Relaxed structures: TiCu2Al

In TiCu2Al, one Al atom in 8 was replaced by Co or Pt. All runs used one cell of 32 atoms, in which the atoms and the lattice relaxed.

Co substituting for Al in TiCu2Al (Fm-3m), 1 in 8, spin-polarized, relaxed in r2SCAN:
{"group": "Fm-3m", "cell": {"a": 11.929}, "sites": [["Al", "4a", 0, 0, 0], ["Al", "24d", 0, 0.25, 0.25], ["Co", "4b", 0, 0, 0.5], ["Cu", "32f", 0.1242, 0.1242, 0.1242], ["Cu", "32f", 0.1268, 0.1268, 0.3732], ["Ti", "8c", 0.25, 0.25, 0.25], ["Ti", "24e", 0, 0, 0.257]]}

Co substituting for Al in TiCu2Al (Fm-3m), 1 in 8, spin-polarized, relaxed in PBEsol:
{"group": "Fm-3m", "cell": {"a": 11.87}, "sites": [["Al", "4a", 0, 0, 0], ["Al", "24d", 0, 0.25, 0.25], ["Co", "4b", 0, 0, 0.5], ["Cu", "32f", 0.1243, 0.1243, 0.1243], ["Cu", "32f", 0.1258, 0.1258, 0.3742], ["Ti", "8c", 0.25, 0.25, 0.25], ["Ti", "24e", 0, 0, 0.2559]]}

Pt substituting for Al in TiCu2Al (Fm-3m), 1 in 8, relaxed in r2SCAN:
{"group": "Fm-3m", "cell": {"a": 11.954}, "sites": [["Al", "4a", 0, 0, 0], ["Al", "24d", 0, 0.25, 0.25], ["Cu", "32f", 0.1246, 0.1246, 0.1246], ["Cu", "32f", 0.1279, 0.1279, 0.3721], ["Pt", "4b", 0, 0, 0.5], ["Ti", "8c", 0.25, 0.25, 0.25], ["Ti", "24e", 0, 0, 0.2528]]}

Pt substituting for Al in TiCu2Al (Fm-3m), 1 in 8, relaxed in PBEsol:
{"group": "Fm-3m", "cell": {"a": 11.907}, "sites": [["Al", "4a", 0, 0, 0], ["Al", "24d", 0, 0.25, 0.25], ["Cu", "32f", 0.1245, 0.1245, 0.1245], ["Cu", "32f", 0.1279, 0.1279, 0.3721], ["Pt", "4b", 0, 0, 0.5], ["Ti", "8c", 0.25, 0.25, 0.25], ["Ti", "24e", 0, 0, 0.253]]}
